Relaxed structures: GaIn3N4

In GaIn3N4, one Ga atom in 4 was replaced by Mg or Zn. All runs used one cell of 32 atoms, in which the atoms and the lattice relaxed.

Mg substituting for Ga in GaIn3N4 (P-43m), 1 in 4, relaxed in PBEsol (Quantum ESPRESSO):
{"group": "I-43m", "cell": {"a": 9.741}, "sites": [["Ga", "6b", 0, 0, 0.5], ["In", "24g", 0.0008, 0.2506, 0.7494], ["Mg", "2a", 0, 0, 0], ["N", "8c", 0.1242, 0.1242, 0.8758], ["N", "24g", 0.1167, 0.1167, 0.3824]]}

Zn substituting for Ga in GaIn3N4 (P-43m), 1 in 4, relaxed in PBEsol (Quantum ESPRESSO):
{"group": "I-43m", "cell": {"a": 9.723}, "sites": [["Ga", "6b", 0, 0, 0.5], ["In", "24g", 0.0004, 0.2499, 0.7501], ["N", "8c", 0.1213, 0.1213, 0.8787], ["N", "24g", 0.1171, 0.1171, 0.3825], ["Zn", "2a", 0, 0, 0]]}
